Relaxed structures: SnSe2O6

Biaxial strain was applied to SnSe2O6 in the (100) plane. Positive strain is tensile. The atoms and the rest of the lattice relaxed, so that the only stress is the imposed one.

SnSe2O6 (P21/c), relaxed in HSE06 (our DFT code):
{"group": "P2_1/c", "cell": {"a": 4.852, "b": 8.58, "c": 7.197, "beta": 112.44}, "sites": [["O", "4e", 0.0844, 0.0704, 0.7539], ["O", "4e", 0.2787, 0.1553, 0.1997], ["O", "4e", 0.3482, 0.6538, 0.5795], ["Se", "4e", 0.357, 0.1522, 0.6955], ["Sn", "2a", 0, 0, 0]]}

SnSe2O6 (P21/c), relaxed in LDA (CP2K):
{"group": "P2_1/c", "cell": {"a": 4.717, "b": 8.419, "c": 6.75, "beta": 108.86}, "sites": [["O", "4e", 0.0983, 0.0574, 0.735], ["O", "4e", 0.2882, 0.1477, 0.207], ["O", "4e", 0.3329, 0.6651, 0.5736], ["Se", "4e", 0.3863, 0.1554, 0.684], ["Sn", "2a", 0, 0, 0]]}

SnSe2O6 (P21/c), -2.4% biaxial strain in the (100) plane, relaxed in HSE06 (our DFT code):
{"group": "P2_1/c", "cell": {"a": 4.847, "b": 8.373, "c": 7.016, "beta": 109.97}, "sites": [["O", "4e", 0.1073, 0.0547, 0.7494], ["O", "4e", 0.2749, 0.1591, 0.1927], ["O", "4e", 0.3411, 0.6589, 0.5886], ["Se", "4e", 0.3738, 0.1471, 0.6877], ["Sn", "2a", 0, 0, 0]]}

SnSe2O6 (P21/c), -2.4% biaxial strain in the (100) plane, relaxed in PBEsol (our DFT code):
{"group": "P2_1/c", "cell": {"a": 4.816, "b": 8.385, "c": 6.878, "beta": 108.73}, "sites": [["O", "4e", 0.1105, 0.055, 0.7423], ["O", "4e", 0.2839, 0.1515, 0.2032], ["O", "4e", 0.3339, 0.6656, 0.5801], ["Se", "4e", 0.3869, 0.1531, 0.6878], ["Sn", "2a", 0, 0, 0]]}

SnSe2O6 (P21/c), -2.4% biaxial strain in the (100) plane, relaxed in r2SCAN (our DFT code):
{"group": "P2_1/c", "cell": {"a": 4.814, "b": 8.388, "c": 6.864, "beta": 108.94}, "sites": [["O", "4e", 0.1077, 0.0488, 0.7402], ["O", "4e", 0.2736, 0.1607, 0.1915], ["O", "4e", 0.3411, 0.6592, 0.5893], ["Se", "4e", 0.3781, 0.146, 0.6805], ["Sn", "2a", 0, 0, 0]]}

SnSe2O6 (P21/c), -2.4% biaxial strain in the (100) plane, relaxed in LDA (CP2K):
{"group": "P2_1/c", "cell": {"a": 4.741, "b": 8.215, "c": 6.594, "beta": 106.62}, "sites": [["O", "4e", 0.1229, 0.0471, 0.7346], ["O", "4e", 0.2867, 0.1478, 0.2054], ["O", "4e", 0.322, 0.6725, 0.5798], ["Se", "4e", 0.4034, 0.154, 0.68], ["Sn", "2a", 0, 0, 0]]}

SnSe2O6 (P21/c), -1.2% biaxial strain in the (100) plane, relaxed in HSE06 (our DFT code):
{"group": "P2_1/c", "cell": {"a": 4.847, "b": 8.476, "c": 7.102, "beta": 111.15}, "sites": [["O", "4e", 0.0961, 0.0623, 0.7512], ["O", "4e", 0.2768, 0.1572, 0.196], ["O", "4e", 0.3447, 0.6565, 0.584], ["Se", "4e", 0.3659, 0.1496, 0.6915], ["Sn", "2a", 0, 0, 0]]}

SnSe2O6 (P21/c), -1.2% biaxial strain in the (100) plane, relaxed in PBEsol (our DFT code):
{"group": "P2_1/c", "cell": {"a": 4.813, "b": 8.488, "c": 6.962, "beta": 109.98}, "sites": [["O", "4e", 0.0974, 0.0623, 0.7434], ["O", "4e", 0.2859, 0.1501, 0.2057], ["O", "4e", 0.3385, 0.6624, 0.5756], ["Se", "4e", 0.3782, 0.155, 0.6912], ["Sn", "2a", 0, 0, 0]]}

SnSe2O6 (P21/c), -1.2% biaxial strain in the (100) plane, relaxed in r2SCAN (our DFT code):
{"group": "P2_1/c", "cell": {"a": 4.81, "b": 8.491, "c": 6.947, "beta": 110.13}, "sites": [["O", "4e", 0.0951, 0.0561, 0.7411], ["O", "4e", 0.2755, 0.1592, 0.1942], ["O", "4e", 0.3455, 0.6564, 0.5847], ["Se", "4e", 0.37, 0.148, 0.6839], ["Sn", "2a", 0, 0, 0]]}

SnSe2O6 (P21/c), -1.2% biaxial strain in the (100) plane, relaxed in LDA (CP2K):
{"group": "P2_1/c", "cell": {"a": 4.729, "b": 8.316, "c": 6.673, "beta": 107.72}, "sites": [["O", "4e", 0.1113, 0.0525, 0.735], ["O", "4e", 0.2879, 0.1474, 0.2062], ["O", "4e", 0.3268, 0.6691, 0.5763], ["Se", "4e", 0.3955, 0.155, 0.6824], ["Sn", "2a", 0, 0, 0]]}

SnSe2O6 (P21/c), +1.2% biaxial strain in the (100) plane, relaxed in HSE06 (our DFT code):
{"group": "P2_1/c", "cell": {"a": 4.86, "b": 8.682, "c": 7.277, "beta": 113.8}, "sites": [["O", "4e", 0.0721, 0.0787, 0.7565], ["O", "4e", 0.2803, 0.1537, 0.2038], ["O", "4e", 0.3524, 0.6506, 0.5753], ["Se", "4e", 0.347, 0.1546, 0.6991], ["Sn", "2a", 0, 0, 0]]}

SnSe2O6 (P21/c), +1.2% biaxial strain in the (100) plane, relaxed in PBEsol (our DFT code):
{"group": "P2_1/c", "cell": {"a": 4.81, "b": 8.695, "c": 7.131, "beta": 112.48}, "sites": [["O", "4e", 0.0719, 0.0758, 0.7465], ["O", "4e", 0.2879, 0.1489, 0.2103], ["O", "4e", 0.348, 0.6554, 0.5686], ["Se", "4e", 0.3592, 0.1578, 0.6969], ["Sn", "2a", 0, 0, 0]]}

SnSe2O6 (P21/c), +1.2% biaxial strain in the (100) plane, relaxed in r2SCAN (our DFT code):
{"group": "P2_1/c", "cell": {"a": 4.811, "b": 8.697, "c": 7.117, "beta": 112.69}, "sites": [["O", "4e", 0.0703, 0.0724, 0.7454], ["O", "4e", 0.2802, 0.1551, 0.2022], ["O", "4e", 0.3533, 0.651, 0.5751], ["Se", "4e", 0.3526, 0.1533, 0.6919], ["Sn", "2a", 0, 0, 0]]}

SnSe2O6 (P21/c), +1.2% biaxial strain in the (100) plane, relaxed in LDA (CP2K):
{"group": "P2_1/c", "cell": {"a": 4.71, "b": 8.518, "c": 6.832, "beta": 110.05}, "sites": [["O", "4e", 0.0852, 0.0629, 0.7354], ["O", "4e", 0.2892, 0.1476, 0.208], ["O", "4e", 0.3382, 0.6615, 0.5706], ["Se", "4e", 0.3771, 0.1562, 0.6862], ["Sn", "2a", 0, 0, 0]]}

SnSe2O6 (P21/c), +2.4% biaxial strain in the (100) plane, relaxed in HSE06 (our DFT code):
{"group": "P2_1/c", "cell": {"a": 4.874, "b": 8.785, "c": 7.367, "beta": 115.35}, "sites": [["O", "4e", 0.0588, 0.088, 0.7603], ["O", "4e", 0.282, 0.1522, 0.2085], ["O", "4e", 0.3569, 0.6469, 0.5711], ["Se", "4e", 0.3351, 0.157, 0.7029], ["Sn", "2a", 0, 0, 0]]}

SnSe2O6 (P21/c), +2.4% biaxial strain in the (100) plane, relaxed in PBEsol (our DFT code):
{"group": "P2_1/c", "cell": {"a": 4.813, "b": 8.798, "c": 7.217, "beta": 113.8}, "sites": [["O", "4e", 0.0589, 0.0831, 0.7491], ["O", "4e", 0.2888, 0.1482, 0.2133], ["O", "4e", 0.3527, 0.6518, 0.5653], ["Se", "4e", 0.3487, 0.1595, 0.6999], ["Sn", "2a", 0, 0, 0]]}

SnSe2O6 (P21/c), +2.4% biaxial strain in the (100) plane, relaxed in r2SCAN (our DFT code):
{"group": "P2_1/c", "cell": {"a": 4.818, "b": 8.8, "c": 7.203, "beta": 114.14}, "sites": [["O", "4e", 0.0573, 0.0815, 0.7487], ["O", "4e", 0.2826, 0.153, 0.2071], ["O", "4e", 0.3572, 0.6479, 0.5704], ["Se", "4e", 0.3423, 0.1561, 0.6961], ["Sn", "2a", 0, 0, 0]]}

SnSe2O6 (P21/c), +2.4% biaxial strain in the (100) plane, relaxed in LDA (CP2K):
{"group": "P2_1/c", "cell": {"a": 4.706, "b": 8.619, "c": 6.912, "beta": 111.37}, "sites": [["O", "4e", 0.0698, 0.0684, 0.7354], ["O", "4e", 0.2893, 0.1483, 0.209], ["O", "4e", 0.3452, 0.6566, 0.5679], ["Se", "4e", 0.3657, 0.1563, 0.6878], ["Sn", "2a", 0, 0, 0]]}

SnSe2O6 (P21/c), +2.4% biaxial strain in the (100) plane, other dimensions held, relaxed in HSE06 (our DFT code):
{"group": "P2_1/c", "cell": {"a": 4.866, "b": 8.785, "c": 7.362, "beta": 112.84}, "sites": [["O", "4e", 0.0811, 0.0779, 0.7628], ["O", "4e", 0.275, 0.1546, 0.2025], ["O", "4e", 0.35, 0.6518, 0.5784], ["Se", "4e", 0.3508, 0.1564, 0.702], ["Sn", "2a", 0, 0, 0]]}

SnSe2O6 (P21/c), +2.4% biaxial strain in the (100) plane, other dimensions held, relaxed in PBEsol (our DFT code):
{"group": "P2_1/c", "cell": {"a": 4.826, "b": 8.798, "c": 7.215, "beta": 111.68}, "sites": [["O", "4e", 0.0804, 0.0753, 0.7529], ["O", "4e", 0.2826, 0.1496, 0.2092], ["O", "4e", 0.3458, 0.6564, 0.5715], ["Se", "4e", 0.3621, 0.1598, 0.7], ["Sn", "2a", 0, 0, 0]]}

SnSe2O6 (P21/c), +2.4% biaxial strain in the (100) plane, other dimensions held, relaxed in r2SCAN (our DFT code):
{"group": "P2_1/c", "cell": {"a": 4.825, "b": 8.8, "c": 7.201, "beta": 111.86}, "sites": [["O", "4e", 0.0795, 0.0726, 0.7522], ["O", "4e", 0.2757, 0.1552, 0.2019], ["O", "4e", 0.3504, 0.6523, 0.5775], ["Se", "4e", 0.3563, 0.1558, 0.6955], ["Sn", "2a", 0, 0, 0]]}

SnSe2O6 (P21/c), +2.4% biaxial strain in the (100) plane, other dimensions held, relaxed in LDA (CP2K):
{"group": "P2_1/c", "cell": {"a": 4.732, "b": 8.619, "c": 6.915, "beta": 109.33}, "sites": [["O", "4e", 0.0936, 0.0632, 0.742], ["O", "4e", 0.2848, 0.1476, 0.2079], ["O", "4e", 0.3361, 0.6622, 0.5725], ["Se", "4e", 0.3798, 0.1588, 0.6902], ["Sn", "2a", 0, 0, 0]]}
